Computed properties of Rb2SBr4I2 (C2/m)

Rb2SBr4I2 was built from K2TeBr4I2 (C2/m) by replacing K by Rb, then replacing Te by S.

Structure relaxed by r2SCAN in our DFT code. Also run on that structure: G0W0@HSE06 (VASP). Relaxed separately: PBEsol (our DFT code).

Computing times, on virtual CPUs of a shared AMD EPYC server
Method | k-points | One run
r2SCAN (our DFT code) | 4×4×4 | 70 s on 1 CPU
PBEsol (our DFT code) | 4×4×4 | 40 s on 1 CPU
DD-r2SCANH (VASP) | 2×2×2 | not given
HSE06 (VASP) | 2×2×2 | not given
G0W0@HSE06 (VASP) | 2×2×2 | not given
evGW0@r2SCAN (VASP) | 2×2×2 | not given
One run is the wall time to compute the 9-atom cell from scratch, at fixed geometry with those k-points, plus any analysis of its bands, orbitals and charges, which differs between methods. One run of DD-r2SCANH (VASP) leaves out the run for its permittivity. Semilocal runs correct the energies, forces and stresses of HSE06 (VASP) for a coarse k-mesh, and a single run's time leaves them out.

The G0W0@HSE06 gap is rough, as its basis and k-mesh aren't fully converged. Spin-orbit coupling is left out of the properties listed below, though the crystal holds I. The formation energy's elemental references include the Br2 molecule, the I2 molecule and the S8 molecule.

Property | Method and value
Band gap (eV) | r2SCAN gives 1.03, G0W0@HSE06 gives 2.37, PBEsol gives 0.68
Formation energy (eV/atom) | r2SCAN gives −0.978, PBEsol gives −0.932
Volume per atom (Å³) | r2SCAN gives 35.18, PBEsol gives 33.13
Mean static permittivity | r2SCAN gives 10.3

In r2SCAN the gap is indirect; the valence edge is mainly I p and Br p; the conduction edge is mainly S p and I p. The self-consistent evGW0@r2SCAN in the program VASP gives a band gap of 2.32 eV. BEEF-vdW in the program VASP disagrees on the volume per atom, giving 38.16 Å³. The machine-learned potential MACE-MPA-0 disagrees on the volume per atom, giving 37.86 Å³.

At 0 K, r2SCAN finds no imaginary vibration at the zone centre, though PBEsol finds almost no stiffness against one strain.

The crystal is monoclinic (C2/m). Its primitive cell in extended XYZ format, in Å:
9
Lattice="6.5475 -3.8566 -0.1114 6.5475 3.8566 -0.1114 -4.4213 0 6.3445" pbc="T T T"
Rb -0.071 0 4.751
Rb 8.745 0 1.37
Br 3.213 -2.078 4.824
Br 5.461 2.078 1.297
Br 5.461 -2.078 1.297
Br 3.213 2.078 4.824
S 0 0 0
I 2.165 0 1.672
I 6.509 0 4.45